Relaxed structures: TiAl3

One point defect at a time was put into TiAl3: Al vacancy; Ti vacancy; He interstitial. The perfect cell has 48 atoms. Its lattice was held, and the atoms relaxed.

TiAl3 (P63/mmc), relaxed in r2SCAN:
{"group": "P6_3/mmc", "cell": {"a": 5.531, "c": 4.712}, "sites": [["Al", "6h", 0.1661, 0.3321, 0.75], ["Ti", "2c", "1/3", "2/3", 0.25]]}

TiAl3 (P63/mmc), relaxed in PBEsol:
{"group": "P6_3/mmc", "cell": {"a": 5.532, "c": 4.682}, "sites": [["Al", "6h", 0.1661, 0.3321, 0.25], ["Ti", "2d", "1/3", "2/3", 0.75]]}

A neutral Al vacancy in TiAl3 (P63/mmc), 48-atom cell, relaxed in r2SCAN:
{"group": "Amm2", "cell": {"a": 9.424, "b": 16.593, "c": 9.58}, "sites": [["Al", "2b", 0.5, 0, 0.1676], ["Al", "4c", 0.2509, 0, 0.4989], ["Al", "4d", 0, 0.0823, 0.9224], ["Al", "4d", 0, 0.083, 0.4111], ["Al", "4d", 0, 0.1651, 0.6678], ["Al", "4d", 0, 0.2486, 0.9177], ["Al", "4e", 0.5, 0.0829, 0.4149], ["Al", "4e", 0.5, 0.0839, 0.9171], ["Al", "4e", 0.5, 0.1667, 0.6673], ["Al", "4e", 0.5, 0.2495, 0.9168], ["Al", "8f", 0.2444, 0.082, 0.2479], ["Al", "8f", 0.2478, 0.1656, 0.0009], ["Al", "8f", 0.2496, 0.0834, 0.7504], ["Al", "8f", 0.2503, 0.2493, 0.7508], ["Ti", "2a", 0, 0, 0.6616], ["Ti", "2b", 0.5, 0, 0.6682], ["Ti", "4c", 0.251, 0, 0.998], ["Ti", "4d", 0, 0.1706, 0.1701], ["Ti", "4e", 0.5, 0.1671, 0.167], ["Ti", "8f", 0.2501, 0.1669, 0.4994]]}

A neutral Al vacancy in TiAl3 (P63/mmc), 48-atom cell, relaxed in PBEsol:
{"group": "Amm2", "cell": {"a": 9.364, "b": 16.596, "c": 9.582}, "sites": [["Al", "2a", 0, 0, 0.4989], ["Al", "4c", 0.249, 0, 0.1676], ["Al", "4d", 0, 0.083, 0.2518], ["Al", "4d", 0, 0.0839, 0.7496], ["Al", "4d", 0, 0.1666, 0.9996], ["Al", "4d", 0, 0.2497, 0.7498], ["Al", "4e", 0.5, 0.0819, 0.7427], ["Al", "4e", 0.5, 0.0828, 0.2557], ["Al", "4e", 0.5, 0.1649, 0.9989], ["Al", "4e", 0.5, 0.2487, 0.7489], ["Al", "8f", 0.2496, 0.2494, 0.916], ["Al", "8f", 0.2508, 0.0833, 0.9163], ["Al", "8f", 0.2519, 0.1656, 0.6657], ["Al", "8f", 0.2568, 0.0818, 0.4193], ["Ti", "2a", 0, 0, 0.9983], ["Ti", "2b", 0.5, 0, 0.005], ["Ti", "4c", 0.2485, 0, 0.669], ["Ti", "4d", 0, 0.167, 0.4996], ["Ti", "4e", 0.5, 0.171, 0.4968], ["Ti", "8f", 0.25, 0.1669, 0.1673]]}

A neutral Ti vacancy in TiAl3 (P63/mmc), 48-atom cell, relaxed in r2SCAN:
{"group": "P-62m", "cell": {"a": 9.58, "c": 9.424}, "sites": [["Al", "3f", 0, 0.498, 0], ["Al", "3g", 0, 0.4989, 0.5], ["Al", "6i", 0, 0.1671, 0.245], ["Al", "6j", 0.163, 0.8359, 0], ["Al", "6k", 0.1659, 0.8335, 0.5], ["Al", "12l", 0.1672, 0.4983, 0.2494], ["Ti", "1b", 0, 0, 0.5], ["Ti", "2c", "1/3", "2/3", 0], ["Ti", "2d", "1/3", "2/3", 0.5], ["Ti", "6i", 0, 0.6633, 0.2508]]}

A neutral Ti vacancy in TiAl3 (P63/mmc), 48-atom cell, relaxed in PBEsol:
{"group": "P-62m", "cell": {"a": 9.582, "c": 9.364}, "sites": [["Al", "3f", 0, 0.498, 0], ["Al", "3g", 0, 0.4991, 0.5], ["Al", "6i", 0, 0.1665, 0.245], ["Al", "6j", 0.1627, 0.8356, 0], ["Al", "6k", 0.1657, 0.8334, 0.5], ["Al", "12l", 0.1673, 0.4984, 0.2494], ["Ti", "1b", 0, 0, 0.5], ["Ti", "2c", "1/3", "2/3", 0], ["Ti", "2d", "1/3", "2/3", 0.5], ["Ti", "6i", 0, 0.6632, 0.2509]]}

A neutral He interstitial in TiAl3 (P63/mmc), 48-atom cell, relaxed in r2SCAN:
{"group": "P31m", "cell": {"a": 9.58, "c": 9.424}, "sites": [["Al", "3c", 0, 0.5006, 0.1259], ["Al", "3c", 0, 0.5016, 0.6256], ["Al", "3c", 0, 0.8171, 0.3904], ["Al", "3c", 0, 0.8224, 0.8629], ["Al", "6d", 0.1637, 0.3285, 0.1248], ["Al", "6d", 0.1663, 0.6634, 0.3767], ["Al", "6d", 0.167, 0.3363, 0.6246], ["Al", "6d", 0.1671, 0.6667, 0.8769], ["He", "1a", 0, 0, 0.0153], ["Ti", "1a", 0, 0, 0.1964], ["Ti", "1a", 0, 0, 0.6286], ["Ti", "2b", "1/3", "2/3", 0.1263], ["Ti", "2b", "1/3", "2/3", 0.6284], ["Ti", "3c", 0, 0.3304, 0.376], ["Ti", "3c", 0, 0.3368, 0.8715]]}

A neutral He interstitial in TiAl3 (P63/mmc), 48-atom cell, relaxed in PBEsol:
{"group": "P31m", "cell": {"a": 9.582, "c": 9.364}, "sites": [["Al", "3c", 0, 0.5003, 0.1262], ["Al", "3c", 0, 0.5015, 0.626], ["Al", "3c", 0, 0.8188, 0.3898], ["Al", "3c", 0, 0.8221, 0.8628], ["Al", "6d", 0.1638, 0.3287, 0.125], ["Al", "6d", 0.1663, 0.6636, 0.3766], ["Al", "6d", 0.1669, 0.3366, 0.6246], ["Al", "6d", 0.1671, 0.6664, 0.8774], ["He", "1a", 0, 0, 0.0116], ["Ti", "1a", 0, 0, 0.1927], ["Ti", "1a", 0, 0, 0.6301], ["Ti", "2b", "1/3", "2/3", 0.1267], ["Ti", "2b", "1/3", "2/3", 0.6287], ["Ti", "3c", 0, 0.3305, 0.3763], ["Ti", "3c", 0, 0.3363, 0.8716]]}
